Relaxed structures: TaNb2Rh3

One point defect at a time was put into TaNb2Rh3: Ta-on-Nb antisite; Ta vacancy; O interstitial. The perfect cell has 24 atoms. Its lattice was held, and the atoms relaxed.

TaNb2Rh3 (P4/mmm), relaxed in r2SCAN:
{"group": "P4/mmm", "cell": {"a": 2.853, "c": 11.52}, "sites": [["Nb", "2g", 0, 0, 0.3331], ["Rh", "1d", 0.5, 0.5, 0.5], ["Rh", "2h", 0.5, 0.5, 0.1641], ["Ta", "1a", 0, 0, 0]]}

A neutral Ta-on-Nb antisite in TaNb2Rh3 (P4/mmm), 24-atom cell, relaxed in r2SCAN:
{"group": "I4mm", "cell": {"a": 5.707, "c": 23.041}, "sites": [["Nb", "2a", 0, 0, 0.3334], ["Nb", "2a", 0, 0, 0.6666], ["Nb", "2a", 0, 0, 0.8333], ["Nb", "4b", 0, 0.5, 0.1666], ["Nb", "4b", 0, 0.5, 0.3335], ["Rh", "8c", 0.2496, 0.2496, 0.2497], ["Rh", "8c", 0.2496, 0.2496, 0.0824], ["Rh", "8c", 0.25, 0.25, 0.9179], ["Ta", "2a", 0, 0, 0.0001], ["Ta", "2a", 0, 0, 0.1665], ["Ta", "2a", 0, 0, 0.5001], ["Ta", "4b", 0, 0.5, 0.5]]}

A neutral Ta-on-Nb antisite in TaNb2Rh3 (P4/mmm), 24-atom cell, relaxed in PBEsol:
{"group": "I4mm", "cell": {"a": 5.666, "c": 22.949}, "sites": [["Nb", "2a", 0, 0, 0.3333], ["Nb", "2a", 0, 0, 0.6667], ["Nb", "2a", 0, 0, 0.8332], ["Nb", "4b", 0, 0.5, 0.1667], ["Nb", "4b", 0, 0.5, 0.3334], ["Rh", "8c", 0.2497, 0.2497, 0.2498], ["Rh", "8c", 0.2497, 0.2497, 0.0827], ["Rh", "8c", 0.25, 0.25, 0.9175], ["Ta", "2a", 0, 0, 0], ["Ta", "2a", 0, 0, 0.1666], ["Ta", "2a", 0, 0, 0.5001], ["Ta", "4b", 0, 0.5, 0.4999]]}

A neutral Ta vacancy in TaNb2Rh3 (P4/mmm), 24-atom cell, relaxed in r2SCAN:
{"group": "I4/mmm", "cell": {"a": 5.707, "c": 23.041}, "sites": [["Nb", "4e", 0, 0, 0.1676], ["Nb", "4e", 0, 0, 0.3402], ["Nb", "8g", 0, 0.5, 0.1656], ["Rh", "8f", 0.25, 0.25, 0.25], ["Rh", "16m", 0.2427, 0.2427, 0.0768], ["Ta", "2b", 0, 0, 0.5], ["Ta", "4c", 0, 0.5, 0]]}

A neutral Ta vacancy in TaNb2Rh3 (P4/mmm), 24-atom cell, relaxed in PBEsol:
{"group": "I4/mmm", "cell": {"a": 5.666, "c": 22.949}, "sites": [["Nb", "4e", 0, 0, 0.1677], ["Nb", "4e", 0, 0, 0.3398], ["Nb", "8g", 0, 0.5, 0.1657], ["Rh", "8f", 0.25, 0.25, 0.25], ["Rh", "16m", 0.2428, 0.2428, 0.0776], ["Ta", "2b", 0, 0, 0.5], ["Ta", "4c", 0, 0.5, 0]]}

A neutral O interstitial in TaNb2Rh3 (P4/mmm), 24-atom cell, relaxed in r2SCAN:
{"group": "I4mm", "cell": {"a": 5.707, "c": 23.041}, "sites": [["Nb", "8c", 0.2412, 0.2412, 0.0834], ["Nb", "8c", 0.2499, 0.2499, 0.4157], ["O", "2a", 0, 0, 0.5835], ["Rh", "2a", 0, 0, 0.1683], ["Rh", "2a", 0, 0, 0.3315], ["Rh", "2a", 0, 0, 0.4919], ["Rh", "2a", 0, 0, 0.6752], ["Rh", "2a", 0, 0, 0.8326], ["Rh", "2a", 0, 0, 0.9996], ["Rh", "4b", 0, 0.5, 0.169], ["Rh", "4b", 0, 0.5, 0.3322], ["Rh", "4b", 0, 0.5, 0.4989], ["Ta", "8c", 0.2498, 0.2498, 0.7511]]}

A neutral O interstitial in TaNb2Rh3 (P4/mmm), 24-atom cell, relaxed in PBEsol:
{"group": "I4mm", "cell": {"a": 5.666, "c": 22.949}, "sites": [["Nb", "8c", 0.2419, 0.2419, 0.0834], ["Nb", "8c", 0.25, 0.25, 0.9158], ["O", "2a", 0, 0, 0.5834], ["Rh", "2a", 0, 0, 0.1678], ["Rh", "2a", 0, 0, 0.3322], ["Rh", "2a", 0, 0, 0.4922], ["Rh", "2a", 0, 0, 0.6747], ["Rh", "2a", 0, 0, 0.8328], ["Rh", "2a", 0, 0, 0.9997], ["Rh", "4b", 0, 0.5, 0.1686], ["Rh", "4b", 0, 0.5, 0.3326], ["Rh", "4b", 0, 0.5, 0.4989], ["Ta", "8c", 0.25, 0.25, 0.7511]]}
